Relaxed structures: Na2FeC5N6H4O3

Biaxial strain was applied to Na2FeC5N6H4O3 in the (001) plane. Positive strain is tensile. The atoms and the rest of the lattice relaxed, so that the only stress is the imposed one.

Na2FeC5N6H4O3 (Pnnm), relaxed in PBEsol (our DFT code):
{"group": "Pnnm", "cell": {"a": 6.03, "b": 12.167, "c": 15.49}, "sites": [["C", "4g", 0.2473, 0.6811, 0], ["C", "8h", 0.1026, 0.3236, 0.086], ["C", "8h", 0.1531, 0.8495, 0.0888], ["Fe", "4g", 0.0021, 0.2252, 0], ["H", "8h", 0.0335, 0.1186, 0.2239], ["H", "8h", 0.1794, 0.192, 0.2829], ["N", "4g", 0.1006, 0.122, 0.5], ["N", "4g", 0.2248, 0.1475, 0], ["N", "8h", 0.158, 0.3846, 0.14], ["N", "8h", 0.2453, 0.8913, 0.1467], ["Na", "4e", 0, 0, 0.3789], ["Na", "4f", 0, 0.5, 0.256], ["O", "4g", 0.1186, 0.5959, 0.5], ["O", "8h", 0.1586, 0.1159, 0.2647]]}

Na2FeC5N6H4O3 (Pnnm), relaxed in r2SCAN (our DFT code):
{"group": "Pnnm", "cell": {"a": 6.079, "b": 11.939, "c": 15.514}, "sites": [["C", "4g", 0.248, 0.6825, 0], ["C", "8h", 0.1064, 0.3212, 0.0873], ["C", "8h", 0.1527, 0.8576, 0.0887], ["Fe", "4g", 0.0025, 0.2215, 0], ["H", "8h", 0.0496, 0.1203, 0.2249], ["H", "8h", 0.1833, 0.1962, 0.2848], ["N", "4g", 0.1006, 0.1235, 0.5], ["N", "4g", 0.2264, 0.1445, 0], ["N", "8h", 0.1638, 0.3815, 0.1414], ["N", "8h", 0.2482, 0.9005, 0.1446], ["Na", "4e", 0, 0, 0.3791], ["Na", "4f", 0, 0.5, 0.2546], ["O", "4g", 0.1145, 0.596, 0.5], ["O", "8h", 0.1669, 0.1191, 0.2673]]}

Na2FeC5N6H4O3 (Pnnm), relaxed in MS1 (VASP):
{"group": "Pnnm", "cell": {"a": 6.096, "b": 12.205, "c": 15.532}, "sites": [["C", "4g", 0.2469, 0.6806, 0], ["C", "8h", 0.1068, 0.3228, 0.0876], ["C", "8h", 0.1551, 0.854, 0.0891], ["Fe", "4g", 0.0015, 0.2244, 0], ["H", "8h", 0.0432, 0.1178, 0.225], ["H", "8h", 0.1829, 0.191, 0.2846], ["N", "4g", 0.1039, 0.121, 0.5], ["N", "4g", 0.2242, 0.1464, 0], ["N", "8h", 0.1625, 0.3834, 0.1413], ["N", "8h", 0.2483, 0.3968, 0.3554], ["Na", "4e", 0, 0, 0.3805], ["Na", "4f", 0, 0.5, 0.2555], ["O", "4g", 0.1184, 0.5951, 0.5], ["O", "8h", 0.1631, 0.1156, 0.2664]]}

Na2FeC5N6H4O3 (Pnnm), -1% biaxial strain in the (001) plane, relaxed in PBEsol (our DFT code):
{"group": "Pnnm", "cell": {"a": 5.968, "b": 12.046, "c": 15.627}, "sites": [["C", "4g", 0.2477, 0.1822, 0.5], ["C", "8h", 0.1004, 0.3237, 0.0856], ["C", "8h", 0.1532, 0.851, 0.0887], ["Fe", "4g", 0.001, 0.2243, 0], ["H", "8h", 0.0322, 0.1194, 0.2244], ["H", "8h", 0.1783, 0.1941, 0.283], ["N", "4g", 0.0928, 0.1232, 0.5], ["N", "4g", 0.2286, 0.1478, 0], ["N", "8h", 0.155, 0.3843, 0.14], ["N", "8h", 0.2442, 0.8921, 0.147], ["Na", "4e", 0, 0, 0.3788], ["Na", "4f", 0, 0.5, 0.2558], ["O", "4g", 0.1105, 0.5977, 0.5], ["O", "8h", 0.1577, 0.1171, 0.2653]]}

Na2FeC5N6H4O3 (Pnnm), -1% biaxial strain in the (001) plane, relaxed in r2SCAN (our DFT code):
{"group": "Pnnm", "cell": {"a": 6.025, "b": 11.794, "c": 15.644}, "sites": [["C", "4g", 0.2474, 0.1829, 0.5], ["C", "8h", 0.1046, 0.3214, 0.087], ["C", "8h", 0.1542, 0.8586, 0.0885], ["Fe", "4g", 0.001, 0.2209, 0], ["H", "8h", 0.0483, 0.1222, 0.2253], ["H", "8h", 0.1825, 0.1991, 0.2849], ["N", "4g", 0.0929, 0.1244, 0.5], ["N", "4g", 0.2282, 0.1441, 0], ["N", "8h", 0.1616, 0.3811, 0.1416], ["N", "8h", 0.2494, 0.9004, 0.145], ["Na", "4e", 0, 0, 0.3787], ["Na", "4f", 0, 0.5, 0.2544], ["O", "4g", 0.1101, 0.5962, 0.5], ["O", "8h", 0.1659, 0.121, 0.2676]]}

Na2FeC5N6H4O3 (Pnnm), -1% biaxial strain in the (001) plane, relaxed in MS1 (VASP):
{"group": "Pnnm", "cell": {"a": 6.045, "b": 12.036, "c": 15.692}, "sites": [["C", "4g", 0.25, 0.1803, 0.5], ["C", "8h", 0.1061, 0.3236, 0.0874], ["C", "8h", 0.1543, 0.8549, 0.0888], ["Fe", "4g", 0.0017, 0.2244, 0], ["H", "8h", 0.0441, 0.1203, 0.2245], ["H", "8h", 0.1835, 0.1948, 0.2839], ["N", "4g", 0.0976, 0.1211, 0.5], ["N", "4g", 0.2287, 0.1472, 0], ["N", "8h", 0.161, 0.3833, 0.1419], ["N", "8h", 0.2497, 0.3969, 0.3553], ["Na", "4e", 0, 0, 0.3781], ["Na", "4f", 0, 0.5, 0.2555], ["O", "4g", 0.1094, 0.5977, 0.5], ["O", "8h", 0.1636, 0.1182, 0.2661]]}

Na2FeC5N6H4O3 (Pnnm), -2% biaxial strain in the (001) plane, relaxed in PBEsol (our DFT code):
{"group": "Pnnm", "cell": {"a": 5.908, "b": 11.924, "c": 15.741}, "sites": [["C", "4g", 0.2421, 0.1819, 0.5], ["C", "8h", 0.099, 0.3243, 0.0854], ["C", "8h", 0.1558, 0.8507, 0.0887], ["Fe", "4g", 0.0011, 0.7754, 0], ["H", "8h", 0.0308, 0.122, 0.2251], ["H", "8h", 0.1788, 0.1969, 0.2838], ["N", "4g", 0.0837, 0.1236, 0.5], ["N", "4g", 0.227, 0.1463, 0], ["N", "8h", 0.1533, 0.3842, 0.1403], ["N", "8h", 0.246, 0.891, 0.1475], ["Na", "4e", 0, 0, 0.3782], ["Na", "4f", 0, 0.5, 0.2558], ["O", "4g", 0.1131, 0.5939, 0.5], ["O", "8h", 0.1573, 0.1192, 0.2658]]}

Na2FeC5N6H4O3 (Pnnm), -2% biaxial strain in the (001) plane, relaxed in r2SCAN (our DFT code):
{"group": "Pnnm", "cell": {"a": 5.964, "b": 11.674, "c": 15.762}, "sites": [["C", "4g", 0.2408, 0.1825, 0.5], ["C", "8h", 0.1025, 0.3227, 0.0868], ["C", "8h", 0.1559, 0.8584, 0.0883], ["Fe", "4g", 0.0012, 0.778, 0], ["H", "8h", 0.0472, 0.1238, 0.2251], ["H", "8h", 0.1823, 0.2014, 0.2846], ["N", "4g", 0.0822, 0.1253, 0.5], ["N", "4g", 0.2272, 0.1437, 0], ["N", "8h", 0.1589, 0.3814, 0.1422], ["N", "8h", 0.2497, 0.9003, 0.1451], ["Na", "4e", 0, 0, 0.3779], ["Na", "4f", 0, 0.5, 0.2548], ["O", "4g", 0.1119, 0.5934, 0.5], ["O", "8h", 0.165, 0.1225, 0.2675]]}

Na2FeC5N6H4O3 (Pnnm), -2% biaxial strain in the (001) plane, relaxed in MS1 (VASP):
{"group": "Pnnm", "cell": {"a": 5.984, "b": 11.914, "c": 15.776}, "sites": [["C", "4g", 0.2423, 0.1816, 0.5], ["C", "8h", 0.1035, 0.3222, 0.0867], ["C", "8h", 0.1595, 0.8563, 0.0893], ["Fe", "4g", 0.0034, 0.7775, 0], ["H", "8h", 0.0429, 0.1214, 0.2251], ["H", "8h", 0.1809, 0.1975, 0.2846], ["N", "4g", 0.0873, 0.1226, 0.5], ["N", "4g", 0.2243, 0.1437, 0], ["N", "8h", 0.1606, 0.382, 0.1409], ["N", "8h", 0.2465, 0.3968, 0.3535], ["Na", "4e", 0, 0, 0.378], ["Na", "4f", 0, 0.5, 0.251], ["O", "4g", 0.114, 0.5924, 0.5], ["O", "8h", 0.1626, 0.1201, 0.267]]}

Na2FeC5N6H4O3 (Pnnm), -3% biaxial strain in the (001) plane, relaxed in PBEsol (our DFT code) (doubtful):
{"group": "Pnnm", "cell": {"a": 5.847, "b": 11.803, "c": 15.874}, "sites": [["C", "4g", 0.2366, 0.1823, 0.5], ["C", "8h", 0.0964, 0.3243, 0.0851], ["C", "8h", 0.1577, 0.8517, 0.0886], ["Fe", "4g", 0.0034, 0.7761, 0], ["H", "8h", 0.0282, 0.1226, 0.2252], ["H", "8h", 0.1766, 0.1989, 0.2834], ["N", "4g", 0.0756, 0.1241, 0.5], ["N", "4g", 0.2287, 0.1463, 0], ["N", "8h", 0.1501, 0.3839, 0.1403], ["N", "8h", 0.2473, 0.8909, 0.1477], ["Na", "4e", 0, 0, 0.3778], ["Na", "4f", 0, 0.5, 0.2556], ["O", "4g", 0.1072, 0.5953, 0.5], ["O", "8h", 0.1555, 0.1203, 0.2658]]}

Na2FeC5N6H4O3 (Pnnm), -3% biaxial strain in the (001) plane, relaxed in r2SCAN (our DFT code):
{"group": "Pnnm", "cell": {"a": 5.903, "b": 11.555, "c": 15.909}, "sites": [["C", "4g", 0.2391, 0.1837, 0.5], ["C", "8h", 0.1017, 0.3216, 0.0864], ["C", "8h", 0.1549, 0.8609, 0.0883], ["Fe", "4g", 0.0008, 0.7802, 0], ["H", "8h", 0.0451, 0.1242, 0.2262], ["H", "8h", 0.1807, 0.2032, 0.2851], ["N", "4g", 0.0794, 0.1255, 0.5], ["N", "4g", 0.2342, 0.1442, 0], ["N", "8h", 0.1568, 0.3802, 0.142], ["N", "8h", 0.2481, 0.9013, 0.1456], ["Na", "4e", 0, 0, 0.3782], ["Na", "4f", 0, 0.5, 0.2541], ["O", "4g", 0.0969, 0.5991, 0.5], ["O", "8h", 0.1638, 0.1234, 0.2683]]}

Na2FeC5N6H4O3 (Pnnm), -3% biaxial strain in the (001) plane, other dimensions held, relaxed in PBEsol (our DFT code):
{"group": "Pnnm", "cell": {"a": 5.847, "b": 11.803, "c": 15.492}, "sites": [["C", "4g", 0.2442, 0.183, 0.5], ["C", "8h", 0.1029, 0.3233, 0.0865], ["C", "8h", 0.153, 0.8534, 0.0894], ["Fe", "4g", 0.0033, 0.2227, 0], ["H", "8h", 0.0316, 0.1242, 0.225], ["H", "8h", 0.1804, 0.2014, 0.2836], ["N", "4g", 0.084, 0.1243, 0.5], ["N", "4g", 0.2369, 0.1462, 0], ["N", "8h", 0.1569, 0.3842, 0.1422], ["N", "8h", 0.2467, 0.8936, 0.1487], ["Na", "4e", 0, 0, 0.3771], ["Na", "4f", 0, 0.5, 0.2561], ["O", "4g", 0.0966, 0.5972, 0.5], ["O", "8h", 0.1608, 0.1227, 0.2657]]}

Na2FeC5N6H4O3 (Pnnm), -3% biaxial strain in the (001) plane, other dimensions held, relaxed in r2SCAN (our DFT code):
{"group": "Pnnm", "cell": {"a": 5.903, "b": 11.555, "c": 15.515}, "sites": [["C", "4g", 0.2468, 0.1842, 0.5], ["C", "8h", 0.1083, 0.3206, 0.0879], ["C", "8h", 0.1498, 0.8625, 0.0891], ["Fe", "4g", 0.0059, 0.2187, 0], ["H", "8h", 0.0494, 0.126, 0.2256], ["H", "8h", 0.1844, 0.2062, 0.2851], ["N", "4g", 0.0878, 0.1254, 0.5], ["N", "4g", 0.2417, 0.1438, 0], ["N", "8h", 0.1642, 0.3803, 0.144], ["N", "8h", 0.2465, 0.9045, 0.1463], ["Na", "4e", 0, 0, 0.3773], ["Na", "4f", 0, 0.5, 0.2543], ["O", "4g", 0.0879, 0.6003, 0.5], ["O", "8h", 0.1695, 0.1262, 0.2681]]}

Na2FeC5N6H4O3 (Pnnm), -3% biaxial strain in the (001) plane, other dimensions held, relaxed in MS1 (VASP):
{"group": "Pnnm", "cell": {"a": 5.923, "b": 11.793, "c": 15.566}, "sites": [["C", "4g", 0.2476, 0.1829, 0.5], ["C", "8h", 0.1087, 0.3214, 0.0878], ["C", "8h", 0.153, 0.8594, 0.0897], ["Fe", "4g", 0.0042, 0.2204, 0], ["H", "8h", 0.0438, 0.124, 0.2254], ["H", "8h", 0.1841, 0.2014, 0.2849], ["N", "4g", 0.0915, 0.123, 0.5], ["N", "4g", 0.2389, 0.1444, 0], ["N", "8h", 0.1631, 0.3822, 0.1429], ["N", "8h", 0.2496, 0.4001, 0.3529], ["Na", "4e", 0, 0, 0.3777], ["Na", "4f", 0, 0.5, 0.2539], ["O", "4g", 0.0908, 0.5987, 0.5], ["O", "8h", 0.1661, 0.1231, 0.2672]]}
